Orthorhombic Hf4InGe from first principles

Hf4InGe was derived from Hf4InSn (Cmmm) by replacing Sn by Ge.

How was it computed?
r2SCAN: meta-GGA DFT (VASP), gave the structure
HSE06: hybrid DFT (VASP), at the r2SCAN geometry
PBEsol: plane-wave DFT (VASP), relaxed for itself
PET-MAD-S 1.6: machine-learned potential, relaxed for itself

Computing times, on virtual CPUs of a shared Intel Xeon server
Method | k-points | One run
r2SCAN (VASP) | 8×8×8 | 4.2 min on 2 CPUs
PBEsol (VASP) | 8×8×8 | 3.4 min on 1 CPU
HSE06 (VASP) | 6×6×6 | 13 min on 16 CPUs
PET-MAD-S 1.6 | n/a | under 1 s on 1 CPU
One run is the wall time to compute the 6-atom cell from scratch, at fixed geometry with those k-points, plus any analysis of its bands, orbitals and charges, which differs between methods. HSE06 (VASP) takes its exact exchange from every second k-point along each axis.

A machine-learned potential finds that this structure, once disturbed, distorts and gains at least 14 meV per atom. HSE06 tends to make a metal's bands too wide and its moments too large, so a GGA is often nearer to measurement. The density of states is a broadened average over interpolated bands, and can be 20% or more from the value at the Fermi level itself.

Where are the atoms?
{"space_group": "Cmmm (No. 65)", "abc_angstrom": [4.989, 9.922, 4.978], "angles": [90, 90, 90], "sites": [["In", "2a", 0, 0, 0], ["Ge", "2c", 0, 0.5, 0.5], ["Hf", "4i", 0, 0.3378, 0], ["Hf", "4j", 0, 0.1615, 0.5]]}

What does the calculation predict?
Property | Method and value
Formation energy (eV/atom) | r2SCAN gives −0.277, PBEsol gives −0.279, PET-MAD-S 1.6 gives −0.256
Volume per atom (Å³) | r2SCAN gives 20.54, PBEsol gives 20.10, PET-MAD-S 1.6 gives 20.59
Density of states at E_F (states/eV per atom) | r2SCAN gives 0.47, HSE06 gives 0.38, PBEsol gives 0.58

It has no band gap in r2SCAN, and the states at the Fermi level are mainly Hf d. It has none in HSE06 either.

What is known of its stability?
At 0 K, PET-MAD-S 1.6 finds almost no stiffness against one strain.